Relaxed structures: YSc2InN4

One point defect at a time was put into YSc2InN4: N vacancy (next to 3 In and 3 Y); N vacancy (next to 3 Sc and 3 Y); Y vacancy. The perfect cell has 32 atoms. Its lattice was held, and the atoms relaxed.

A neutral N vacancy (next to 3 In and 3 Y) in YSc2InN4 (R3m), 32-atom cell, relaxed in PBE:
{"group": "R3m", "cell": {"a": 6.627, "c": 31.981}, "sites": [["In", "3a", 0, 0, 0.7475], ["In", "9b", 0.0012, 0.5006, 0.7473], ["N", "3a", 0, 0, 0.3721], ["N", "3a", 0, 0, 0.6256], ["N", "3a", 0, 0, 0.8779], ["N", "9b", 0.0003, 0.5002, 0.3712], ["N", "9b", 0.0004, 0.5002, 0.6258], ["N", "9b", 0.001, 0.5005, 0.8782], ["N", "9b", 0.1682, 0.3364, 0.4571], ["Sc", "3a", 0, 0, 0.2523], ["Sc", "3a", 0, 0, 0.9986], ["Sc", "9b", 0.0007, 0.5003, 0.9991], ["Sc", "9b", 0.0021, 0.501, 0.253], ["Y", "3a", 0, 0, 0.5009], ["Y", "9b", 0.0062, 0.5031, 0.5021]]}

A neutral N vacancy (next to 3 In and 3 Y) in YSc2InN4 (R3m), 32-atom cell, relaxed in r2SCAN:
{"group": "R3m", "cell": {"a": 6.592, "c": 31.856}, "sites": [["In", "3a", 0, 0, 0.7474], ["In", "9b", 0.0008, 0.5004, 0.7471], ["N", "3a", 0, 0, 0.3724], ["N", "3a", 0, 0, 0.6258], ["N", "3a", 0, 0, 0.878], ["N", "9b", 0, 0.5, 0.3718], ["N", "9b", 0.0003, 0.5002, 0.626], ["N", "9b", 0.0009, 0.5005, 0.8783], ["N", "9b", 0.1681, 0.3362, 0.4565], ["Sc", "3a", 0, 0, 0.2523], ["Sc", "3a", 0, 0, 0.9987], ["Sc", "9b", 0.0007, 0.5003, 0.9992], ["Sc", "9b", 0.0019, 0.501, 0.253], ["Y", "3a", 0, 0, 0.5007], ["Y", "9b", 0.0061, 0.503, 0.5019]]}

A neutral N vacancy (next to 3 Sc and 3 Y) in YSc2InN4 (R3m), 32-atom cell, relaxed in PBE:
{"group": "R3m", "cell": {"a": 6.627, "c": 31.981}, "sites": [["In", "3a", 0, 0, 0.7475], ["In", "9b", 0.1672, 0.3344, 0.0807], ["N", "3a", 0, 0, 0.1249], ["N", "3a", 0, 0, 0.3709], ["N", "3a", 0, 0, 0.6254], ["N", "9b", 0, 0.5, 0.8787], ["N", "9b", 0.0025, 0.5012, 0.6256], ["N", "9b", 0.1668, 0.3336, 0.705], ["N", "9b", 0.1671, 0.3342, 0.4568], ["Sc", "3a", 0, 0, 0.2521], ["Sc", "3a", 0, 0, 0.9985], ["Sc", "9b", 0.003, 0.5015, 0.9999], ["Sc", "9b", 0.012, 0.506, 0.2543], ["Y", "3a", 0, 0, 0.5016], ["Y", "9b", 0.1693, 0.3386, 0.8327]]}

A neutral N vacancy (next to 3 Sc and 3 Y) in YSc2InN4 (R3m), 32-atom cell, relaxed in r2SCAN:
{"group": "R3m", "cell": {"a": 6.592, "c": 31.856}, "sites": [["In", "3a", 0, 0, 0.7474], ["In", "9b", 0.1672, 0.3344, 0.0807], ["N", "3a", 0, 0, 0.1242], ["N", "3a", 0, 0, 0.3714], ["N", "3a", 0, 0, 0.6256], ["N", "9b", 0.0022, 0.5011, 0.6257], ["N", "9b", 0.1667, 0.3333, 0.212], ["N", "9b", 0.1668, 0.3336, 0.7054], ["N", "9b", 0.1671, 0.3342, 0.4563], ["Sc", "3a", 0, 0, 0.2521], ["Sc", "3a", 0, 0, 0.9987], ["Sc", "9b", 0.0027, 0.5014, 0], ["Sc", "9b", 0.0116, 0.5058, 0.2543], ["Y", "3a", 0, 0, 0.5013], ["Y", "9b", 0.1692, 0.3385, 0.8325]]}

A neutral Y vacancy in YSc2InN4 (R3m), 32-atom cell, spin-polarized, relaxed in PBE:
{"group": "R3m", "cell": {"a": 6.627, "c": 31.981}, "sites": [["In", "3a", 0, 0, 0.7457], ["In", "9b", 0.17, 0.34, 0.0834], ["N", "3a", 0, 0, 0.1242], ["N", "3a", 0, 0, 0.3706], ["N", "3a", 0, 0, 0.6251], ["N", "3a", 0, 0, 0.8784], ["N", "9b", 0.0021, 0.5011, 0.6269], ["N", "9b", 0.0165, 0.5082, 0.8826], ["N", "9b", 0.1673, 0.3346, 0.7035], ["N", "9b", 0.1737, 0.3475, 0.4539], ["Sc", "3a", 0, 0, 0.2531], ["Sc", "3a", 0, 0, 0.999], ["Sc", "9b", 0.0007, 0.5003, 0.9995], ["Sc", "9b", 0.009, 0.5045, 0.2506], ["Y", "9b", 0.1671, 0.3343, 0.8341]]}
